Relaxed structures: Sc3AlO6

In Sc3AlO6, one O atom in 24 (site 2 of 4) was replaced by N or Cl. All runs used one cell of 40 atoms, in which the atoms and the lattice relaxed.

Sc3AlO6 (Cmc21), relaxed in PBEsol:
{"group": "Cmc2_1", "cell": {"a": 8.223, "b": 10.331, "c": 5.053}, "sites": [["Al", "4a", 0, 0.3027, 0.0844], ["O", "4a", 0, 0.2853, 0.7384], ["O", "4a", 0, 0.4591, 0.231], ["O", "8b", 0.1606, 0.2307, 0.2653], ["O", "8b", 0.1617, 0.0225, 0.7778], ["Sc", "4a", 0, 0.1001, 0.499], ["Sc", "8b", 0.1919, 0.3965, 0.5566]]}

Sc3AlO6 (Cmc21), relaxed in r2SCAN:
{"group": "Cmc2_1", "cell": {"a": 8.265, "b": 10.386, "c": 5.065}, "sites": [["Al", "4a", 0, 0.3023, 0.0854], ["O", "4a", 0, 0.2861, 0.7412], ["O", "4a", 0, 0.4574, 0.2292], ["O", "8b", 0.1595, 0.2305, 0.2636], ["O", "8b", 0.1618, 0.0227, 0.7784], ["Sc", "4a", 0, 0.1003, 0.5005], ["Sc", "8b", 0.192, 0.3962, 0.5561]]}

N substituting for O (site 2 of 4) in Sc3AlO6 (Cmc21), 1 in 24, spin-polarized, relaxed in PBEsol:
40
Lattice="8.2626 0 0 -4.1313 -5.1658 -5.0618 4.1313 5.1634 -5.0593" pbc="T T T"
N 4.131 -0.279 -9.116
O 1.309 -0.218 -8.684
O 6.954 -0.218 -8.684
Sc 8.263 1.035 -7.567
Sc 2.516 -1.088 -7.312
Sc 5.746 -1.088 -7.312
Al 4.131 2.037 -7.199
O 4.131 0.331 -6.703
O 4.131 -2.25 -6.382
O 8.263 2.919 -6.366
O -1.32 -2.404 -6.248
O 1.32 -2.404 -6.248
O 1.343 0.222 -6.154
O 6.92 0.222 -6.154
O 2.817 2.737 -6.234
O 5.445 2.737 -6.234
Sc 0 -1.034 -5.037
Sc 4.131 4.122 -5.031
Sc -1.601 -4.065 -4.754
Sc 1.601 -4.065 -4.754
Sc 2.52 1.072 -4.74
Sc 5.742 1.072 -4.74
Al 4.131 -2.027 -4.638
Al 8.263 3.113 -4.617
O 4.131 -0.36 -4.043
O 0 -2.836 -3.866
O 4.131 2.227 -3.847
O 2.817 -2.75 -3.69
O 5.445 -2.75 -3.69
O 6.939 2.379 -3.695
O 9.586 2.379 -3.695
O 1.339 -0.227 -3.619
O 6.924 -0.227 -3.619
Sc 8.263 1.023 -2.49
Sc 2.527 -1.095 -2.209
Sc 5.736 -1.095 -2.209
Al 4.131 2.025 -2.1
O 4.131 0.367 -1.447
O 1.333 0.206 -1.093
O 6.929 0.206 -1.093

Cl substituting for O (site 2 of 4) in Sc3AlO6 (Cmc21), 1 in 24, spin-polarized, relaxed in PBEsol:
40
Lattice="8.3152 0 0 -4.1576 -5.2114 -5.0733 4.1576 5.261 -5.1244" pbc="T T T"
Cl 4.158 -0.438 -9.17
O 1.366 -0.161 -8.753
O 6.949 -0.161 -8.753
Sc 8.315 1.075 -7.695
Sc 2.492 -1.02 -7.241
Sc 5.823 -1.02 -7.241
Al 4.158 2.145 -7.213
O 4.158 0.493 -6.515
O 8.315 2.977 -6.544
O 4.158 -2.202 -6.421
O -1.306 -2.371 -6.272
O 1.306 -2.371 -6.272
O 2.828 2.883 -6.301
O 5.487 2.883 -6.301
O 1.288 0.326 -6.176
O 7.027 0.326 -6.176
Sc 4.158 4.221 -5.072
Sc 0 -1 -5.048
Sc -1.729 -3.95 -4.841
Sc 1.729 -3.95 -4.841
Sc 2.621 1.037 -4.796
Sc 5.694 1.037 -4.796
Al 8.315 2.689 -4.842
Al 4.158 -1.963 -4.673
O 4.158 -0.348 -3.966
O 0 -2.999 -3.86
O 4.158 2.308 -3.884
O 6.987 2.302 -3.776
O 9.643 2.302 -3.776
O 2.851 -2.729 -3.749
O 5.464 -2.729 -3.749
O 1.348 -0.286 -3.643
O 6.967 -0.286 -3.643
Sc 8.315 1.015 -2.537
Sc 2.551 -1.055 -2.209
Sc 5.764 -1.055 -2.209
Al 4.158 2.075 -2.144
O 4.158 0.444 -1.476
O 1.328 0.263 -1.116
O 6.987 0.263 -1.116

Cl substituting for O (site 2 of 4) in Sc3AlO6 (Cmc21), 1 in 24, spin-polarized, relaxed in r2SCAN:
40
Lattice="8.3651 0 0 -4.1826 -5.2469 -5.0908 4.1826 5.2905 -5.1355" pbc="T T T"
Cl 4.183 -0.445 -9.196
O 1.369 -0.164 -8.776
O 6.996 -0.164 -8.776
Sc 8.365 1.074 -7.7
Sc 2.502 -1.039 -7.261
Sc 5.863 -1.039 -7.261
Al 4.183 2.163 -7.228
O 4.183 0.521 -6.535
O 8.365 2.99 -6.541
O 4.183 -2.212 -6.423
O -1.304 -2.397 -6.299
O 1.304 -2.397 -6.299
O 2.855 2.903 -6.33
O 5.51 2.903 -6.33
O 1.299 0.315 -6.189
O 7.066 0.315 -6.189
Sc 0 -1.016 -5.053
Sc 4.183 4.241 -5.074
Sc -1.744 -3.971 -4.858
Sc 1.744 -3.971 -4.858
Sc 2.637 1.04 -4.818
Sc 5.728 1.04 -4.818
Al 8.365 2.726 -4.842
Al 4.183 -1.984 -4.68
O 4.183 -0.37 -3.996
O 0 -3.019 -3.86
O 4.183 2.311 -3.879
O 2.878 -2.749 -3.77
O 5.488 -2.749 -3.77
O 7.04 2.306 -3.801
O 9.69 2.306 -3.801
O 1.356 -0.293 -3.649
O 7.009 -0.293 -3.649
Sc 8.365 1.021 -2.538
Sc 2.565 -1.065 -2.219
Sc 5.8 -1.065 -2.219
Al 4.183 2.084 -2.143
O 4.183 0.453 -1.499
O 1.339 0.27 -1.117
O 7.026 0.27 -1.117
